Relaxed structures: Sr2N

Films of Sr2N with (11-20) faces were cut to different thicknesses. Each has the bulk's composition, and bare surfaces. The in-plane lattice was held at the bulk's, and all atoms relaxed.

The (11-20) surface of Sr2N (R-3m), 3.8 Å film, relaxed in PBEsol (VASP):
6
Lattice="7.229 0 0 -1.9955 6.2685 0 0 0 14.899" pbc="T T F"
Sr 0.747 1.947 6.396
Sr 4.486 4.322 6.396
N -0.998 3.134 7.433
N 0 0 7.466
Sr 5.484 1.187 8.503
Sr -0.251 5.081 8.503

The (11-20) surface of Sr2N (R-3m), 5.7 Å film, relaxed in PBEsol (VASP):
9
Lattice="7.229 0 0 -1.9955 6.2685 0 0 0 16.7981" pbc="T T F"
Sr 0.773 1.673 6.499
Sr 4.46 4.595 6.499
N -0.998 3.134 6.82
N 0 0 8.399
Sr 5.188 1.602 8.399
Sr 0.046 4.667 8.399
N -0.998 3.134 9.978
Sr 0.773 1.673 10.3
Sr 4.46 4.595 10.3

The (11-20) surface of Sr2N (R-3m), 7.6 Å film, relaxed in PBEsol (VASP):
12
Lattice="7.229 0 0 -1.9955 6.2685 0 0 0 18.6971" pbc="T T F"
Sr 0.721 1.716 6.419
Sr 4.512 4.552 6.419
N -0.998 3.134 7.097
N 0 0 8.068
Sr 5.258 1.534 8.534
Sr -0.025 4.734 8.534
Sr 0.973 1.6 10.164
Sr 4.26 4.669 10.164
N -0.998 3.134 10.629
N 0 0 11.6
Sr 5.51 1.418 12.278
Sr -0.277 4.851 12.278

The (11-20) surface of Sr2N (R-3m), 9.5 Å film, relaxed in PBEsol (VASP):
15
Lattice="7.229 0 0 -1.9955 6.2685 0 0 0 20.5962" pbc="T T F"
Sr 0.774 1.672 6.469
Sr 4.46 4.596 6.469
N -0.998 3.134 6.884
N 0 0 8.276
Sr 5.214 1.624 8.421
Sr 0.02 4.644 8.421
Sr 0.907 1.504 10.298
N -0.998 3.134 10.298
Sr 4.326 4.764 10.298
Sr 5.214 1.624 12.176
Sr 0.02 4.644 12.176
N 0 0 12.321
N -0.998 3.134 13.712
Sr 0.774 1.672 14.127
Sr 4.46 4.596 14.127
